Orthorhombic Al4PN2Sb from first principles

Al4PN2Sb was modelled from Ga4PAs2Sb (Pmm2; itself made from GaAs by substitution) by replacing Ga by Al, then replacing As by N.

Method
We optimised the atoms and lattice with plane-wave PBEsol in VASP, keeping the symmetry. For comparison we relaxed it with the machine-learned potential PET-OMat-S.

Computing times, on virtual CPUs of a shared server
Method | k-points | One run
PBEsol (VASP) | 10×10×4 | 2.4 min on 1 CPU
HSE06 (VASP) | 5×5×2 | 4.4 min on 6 CPUs
PET-OMat-S | n/a | under 1 s on 1 CPU
One run is the wall time to compute the 8-atom cell from scratch, at fixed geometry with those k-points, plus any analysis of its bands, orbitals and charges, which differs between methods.

The density of states is a broadened average over interpolated bands, and can be 20% or more from the value at the Fermi level itself. PBEsol: This metal's shear constants change too much with the k-mesh or smearing to give. The formation energy's elemental references include orthorhombic P.

Structure
The crystal is orthorhombic (Pmm2). Its primitive cell in POSCAR format:
Al4PN2Sb
1.0
0 0 -3.6411
0 3.6159 0
9.8016 0 0
P Al N Sb
1 4 2 1
Direct
0 0.5 0.1744
0 0 0.0289
0.5 0.5 0.3215
0 0 0.4912
0.5 0.5 0.6565
0.5 0 0.4137
0 0.5 0.5687
0.5 0 0.8452

Stability
At 0 K, PBEsol finds no imaginary vibration at the zone centre.

Properties
Property | PBEsol | PET-OMat-S
Formation energy (eV/atom) | −0.550 | −0.555
Volume per atom (Å³) | 16.13 | 16.49
Bulk modulus (GPa) | 110 | 104
Density of states at E_F (states/eV per atom) | 0.14 | n/a
Highest phonon at Γ (cm⁻¹) | 593 | 570

It has no band gap in PBEsol.